Trigonal Na4ZnAs2 from first principles

The starting structure is a calculated one, made by putting other elements into a structure from the Materials Project or the Crystallography Open Database and relaxing it with the learned potential PET-OMat.

Structure relaxed by r2SCAN in the program VASP. Also run on that structure: the hybrid HSE06 (VASP).

Computing times, on virtual CPUs of a shared AMD EPYC server
Method | k-points | One run
r2SCAN (VASP) | 6×6×6 | not given
rSCAN (GPAW) | 6×6×6 | 11 min on 2 CPUs
TASK (GPAW) | 6×6×6 | 5.7 min on 2 CPUs
HSE06 (VASP) | 3×3×3 | not given
PBE0 (VASP) | 3×3×3 | not given
One run is the wall time to compute the 7-atom cell from scratch, at fixed geometry with those k-points, plus any analysis of its bands, orbitals and charges, which differs between methods.

For the thermal conductivity, force constants were fitted to randomly displaced supercells, with k-meshes of their own, for the phonons' Boltzmann equation with three-phonon, four-phonon and isotope scattering. The crystal is perfect, ordered and at its 0 K volume, and conduction and scattering by electrons are left out. With r2SCAN or PBEsol, half of about 90 measured crystals came within a fifth and nine in ten within a factor of 2, not counting the softest and most anharmonic, for which no value is given. Heat that tunnels between modes is added, by Wigner's formula. Where no program gave Born charges under r2SCAN, PBEsol's were used, which in eleven tests changed a value by up to 4%. A learned potential lacks long-range dipole forces, and is typically 10 to 25% from DFT.

{"space_group": "R-3m (No. 166, hexagonal axes)", "abc_angstrom": [5.076, 5.076, 25.132], "angles": [90, 90, 120], "sites": [["Na", "6c", 0, 0, 0.2081], ["Na", "6c", 0, 0, 0.3961], ["Zn", "3a", 0, 0, 0], ["As", "6c", 0, 0, 0.0908]]}

Property | r2SCAN | HSE06
Band gap (eV) | 1.02 | 1.20
Formation energy (eV/atom) | −0.556 | n/a
Volume per atom (Å³) | 26.71 | n/a
Mean lattice thermal conductivity at 300 K (W/(m K)) | 1.73 | n/a

In r2SCAN the gap is indirect; the valence edge is mainly As p; the conduction edge is mainly As s and Na s. TASK in the program GPAW disagrees on the band gap, giving 2.23 eV. LDA+SOC in the program GPAW disagrees on the band gap, giving 0.34 eV.

At 0 K, PBEsol in the program VASP finds no imaginary vibration at the zone centre.